Crystal record: BaSrIn2O6 (Fm-3m)

This crystal was derived from BaInO3 (Amm2) by replacing 50% of the Ba by Sr in an ordered pattern.

Method
Our DFT code relaxed the cell in r2SCAN, with our DFT code's soft PAW datasets, plane waves to 500 eV, Gaussian smearing of 0.1 eV. A copy was also relaxed with the hybrid HSE06 (our DFT code) and PBEsol (VASP).

Computing times, on virtual CPUs of a shared AMD EPYC server
Method | k-points | One run
r2SCAN (our DFT code) | 7×7×7 | 29 s on 1 CPU
r2SCAN (VASP) | 7×7×7 | not given
PBEsol (VASP) | 7×7×7 | not given
TPSS (VASP) | 7×7×7 | not given
HSE06 (our DFT code) | 7×7×7 | 46 s on 6 CPUs
RPA@r2SCAN (VASP) | n/a | not given
One run is the wall time to compute the 10-atom cell from scratch, at fixed geometry with those k-points, plus any analysis of its bands, orbitals and charges, which differs between methods. The RPA's time for a cell covers about twenty starts of its program, on the primitive cell and several k-meshes, which count as one run.

A machine-learned potential finds that this structure, once disturbed, distorts and gains at least 34 meV per atom. HSE06 tends to make a metal's bands too wide and its moments too large, so a GGA is often nearer to measurement. The density of states is a broadened average over interpolated bands, and can be 20% or more from the value at the Fermi level itself.

Properties
Property | r2SCAN | HSE06 | PBEsol
Formation energy (eV/atom) | −1.958 | −1.620 | −1.830
Volume per atom (Å³) | 14.63 | 14.43 | 14.55
Bulk modulus (GPa) | n/a | 123 | 113
Density of states within 0.4 eV of E_F (states/eV per atom) | 0.81 | 0.48 | 0.82
Shear modulus (GPa) | n/a | 52 | 50
Debye temperature from elasticity (K) | n/a | 393 | 386

It has no band gap in r2SCAN, and the states at the Fermi level are mainly O p. It has none in HSE06 either.

Stability
At 0 K, r2SCAN finds it unstable, with imaginary vibration at the zone centre (down to 120i cm⁻¹). The RPA's numerical error is about 5 meV per atom in a crystal with a clear gap and 15 in one without, or at times three times that, so it doesn't resolve smaller differences. In RPA@r2SCAN (VASP), at the r2SCAN geometry, this crystal's formation energy from the elements is −1.933 eV/atom.

Structure
data_BaSrIn2O6
_symmetry_space_group_name_H-M 'Fm-3m'
_symmetry_Int_Tables_number 225
_cell_length_a 8.365
_cell_length_b 8.365
_cell_length_c 8.365
_cell_angle_alpha 90
_cell_angle_beta 90
_cell_angle_gamma 90
loop_
_atom_site_label
_atom_site_fract_x
_atom_site_fract_y
_atom_site_fract_z
O1 0 0.25 0.25
In1 0.25 0.25 0.25
Sr1 0 0 0
Ba1 0 0 0.5